Relaxed structures: NbW2Mo

Films of NbW2Mo with (110) faces were cut to different thicknesses. Each has the bulk's composition, and bare surfaces. The in-plane lattice was held at the bulk's, and all atoms relaxed.

The (110) surface of NbW2Mo (Fm-3m), 4.5 Å film, relaxed in r2SCAN:
8
Lattice="4.5135 0 0 0 6.3831 0 0 0 15.2433" pbc="T T F"
Nb 2.257 3.192 6.406
W 0 1.5 6.609
W 0 4.883 6.609
Mo 2.257 0 6.686
W 2.257 1.692 8.634
Mo 0 3.192 8.558
W 2.257 4.691 8.634
Nb 0 0 8.838

The (110) surface of NbW2Mo (Fm-3m), 4.5 Å film, relaxed in PBEsol:
8
Lattice="4.4866 0 0 0 6.345 0 0 0 15.2433" pbc="T T F"
Nb 2.243 3.173 6.425
W 0 1.498 6.615
W 0 4.847 6.615
Mo 2.243 0 6.686
W 2.243 1.675 8.628
Mo 0 3.173 8.557
W 2.243 4.67 8.628
Nb 0 0 8.819

The (110) surface of NbW2Mo (Fm-3m), 6.7 Å film, relaxed in r2SCAN:
12
Lattice="4.5135 0 0 0 6.3831 0 0 0 17.4866" pbc="T T F"
Nb 2.257 3.192 6.435
Mo 2.257 0 6.583
W 0 1.572 6.582
W 0 4.811 6.582
Nb 0 0 8.743
W 2.257 1.616 8.743
Mo 0 3.192 8.743
W 2.257 4.767 8.743
Mo 2.257 0 10.903
W 0 1.572 10.905
W 0 4.811 10.905
Nb 2.257 3.192 11.051

The (110) surface of NbW2Mo (Fm-3m), 6.7 Å film, relaxed in PBEsol:
12
Lattice="4.4866 0 0 0 6.345 0 0 0 17.4866" pbc="T T F"
Nb 2.243 3.173 6.466
Mo 2.243 0 6.599
W 0 1.565 6.591
W 0 4.78 6.591
Nb 0 0 8.743
W 2.243 1.606 8.743
Mo 0 3.173 8.743
W 2.243 4.739 8.743
Mo 2.243 0 10.887
W 0 1.565 10.896
W 0 4.78 10.896
Nb 2.243 3.173 11.021

The (110) surface of NbW2Mo (Fm-3m), 9.0 Å film, relaxed in r2SCAN:
16
Lattice="4.5135 0 0 0 6.3831 0 0 0 19.7299" pbc="T T F"
Nb 2.257 3.192 6.443
Mo 2.257 0 6.588
W 0 1.574 6.589
W 0 4.809 6.589
W 2.257 1.602 8.726
Mo 0 3.192 8.712
W 2.257 4.781 8.726
Nb 0 0 8.767
Mo 2.257 0 11.018
W 0 1.589 11.004
Nb 2.257 3.192 10.963
W 0 4.794 11.004
W 2.257 1.618 13.141
Mo 0 3.192 13.142
W 2.257 4.765 13.141
Nb 0 0 13.287

The (110) surface of NbW2Mo (Fm-3m), 9.0 Å film, relaxed in PBEsol:
16
Lattice="4.4866 0 0 0 6.345 0 0 0 19.7299" pbc="T T F"
Nb 2.243 3.173 6.476
Mo 2.243 0 6.607
W 0 1.566 6.608
W 0 4.779 6.608
W 2.243 1.593 8.736
Mo 0 3.173 8.723
W 2.243 4.752 8.736
Nb 0 0 8.773
Mo 2.243 0 11.007
W 0 1.58 10.994
Nb 2.243 3.173 10.957
W 0 4.765 10.994
W 2.243 1.607 13.122
Mo 0 3.173 13.123
W 2.243 4.738 13.122
Nb 0 0 13.254

The (110) surface of NbW2Mo (Fm-3m), 11.2 Å film, relaxed in r2SCAN:
20
Lattice="4.5135 0 0 0 6.3831 0 0 0 21.9732" pbc="T T F"
Nb 2.257 3.192 6.427
Mo 2.257 0 6.575
W 0 1.576 6.571
W 0 4.807 6.571
Nb 0 0 8.746
W 2.257 1.603 8.724
Mo 0 3.192 8.711
W 2.257 4.78 8.724
Mo 2.257 0 10.987
W 0 1.596 10.987
Nb 2.257 3.192 10.987
W 0 4.787 10.987
Nb 0 0 13.227
W 2.257 1.603 13.249
W 2.257 4.78 13.249
Mo 0 3.192 13.263
Mo 2.257 0 15.398
W 0 1.576 15.402
W 0 4.807 15.402
Nb 2.257 3.192 15.546

The (110) surface of NbW2Mo (Fm-3m), 11.2 Å film, relaxed in PBEsol:
20
Lattice="4.4866 0 0 0 6.345 0 0 0 21.9732" pbc="T T F"
Nb 2.243 3.173 6.463
Mo 2.243 0 6.599
W 0 1.568 6.604
W 0 4.777 6.604
W 2.243 1.594 8.738
Mo 0 3.173 8.726
W 2.243 4.751 8.738
Nb 0 0 8.76
Mo 2.243 0 10.987
W 0 1.586 10.987
Nb 2.243 3.173 10.987
W 0 4.759 10.987
Nb 0 0 13.213
W 2.243 1.594 13.235
Mo 0 3.173 13.247
W 2.243 4.751 13.235
Mo 2.243 0 15.374
W 0 1.568 15.369
W 0 4.777 15.369
Nb 2.243 3.173 15.51
